Relaxed structures: NbIr

In NbIr, every Ir atom was replaced by Mo or Rh. Each began in the structure of NbIr, and the atoms and the lattice relaxed within its symmetry.

NbIr (P4/mmm), relaxed in LAK (VASP):
{"group": "P4/mmm", "cell": {"a": 2.908, "c": 3.91}, "sites": [["Ir", "1a", 0, 0, 0], ["Nb", "1d", 0.5, 0.5, 0.5]]}

NbMo (Pm-3m), relaxed in LAK (VASP):
{"group": "Pm-3m", "cell": {"a": 3.28}, "sites": [["Mo", "1a", 0, 0, 0], ["Nb", "1b", 0.5, 0.5, 0.5]]}

NbRh (P4/mmm), relaxed in LAK (VASP):
{"group": "P4/mmm", "cell": {"a": 2.909, "c": 3.914}, "sites": [["Nb", "1d", 0.5, 0.5, 0.5], ["Rh", "1a", 0, 0, 0]]}
